Sr5CaAl4 (P4/mmm)

Sr5CaAl4 was built from Sr5CaMg4 (P4/mmm) by replacing Mg by Al.

Method
Structure relaxed by r2SCAN in the program VASP. Relaxed separately: PBEsol (VASP) and the machine-learned potential PET-OMat-S.

Computing times, on virtual CPUs of a shared Intel Xeon server
Method | k-points | One run
r2SCAN (VASP) | 8×8×2 | not given
r2SCAN (GPAW) | 8×8×2 | 4.6 min on 8 CPUs
PBEsol (VASP) | 8×8×2 | not given
PET-OMat-S | n/a | under 1 s on 1 CPU
One run is the wall time to compute the 10-atom cell from scratch, at fixed geometry with those k-points, plus any analysis of its bands, orbitals and charges, which differs between methods.

A machine-learned potential finds that this structure, once disturbed, distorts and gains at least 44 meV per atom. The density of states is a broadened average over interpolated bands, and can be 20% or more from the value at the Fermi level itself.

Structure
data_Sr5CaAl4
_symmetry_space_group_name_H-M 'P4/mmm'
_symmetry_Int_Tables_number 123
_cell_length_a 3.989
_cell_length_b 3.989
_cell_length_c 21.662
_cell_angle_alpha 90
_cell_angle_beta 90
_cell_angle_gamma 90
loop_
_atom_site_label
_atom_site_fract_x
_atom_site_fract_y
_atom_site_fract_z
Al1 0.5 0.5 0.0899
Al2 0.5 0.5 0.2689
Ca1 0.5 0.5 0.5
Sr1 0 0 0
Sr2 0 0 0.1791
Sr3 0 0 0.3563

Properties
Formation energy (eV/atom): r2SCAN gives −0.088, PBEsol gives −0.073, PET-OMat-S gives −0.067
Volume per atom (Å³): r2SCAN gives 34.47, PBEsol gives 32.70, PET-OMat-S gives 34.31
Bulk modulus (GPa): PET-OMat-S gives 22
Density of states at E_F (states/eV per atom): r2SCAN gives 0.66, PBEsol gives 0.75

It has no band gap in r2SCAN, and the states at the Fermi level are mainly Sr d and Al p.

Stability
At 0 K, PET-OMat-S finds it unstable, with imaginary vibration in a supercell of 40 atoms (down to 74i cm⁻¹).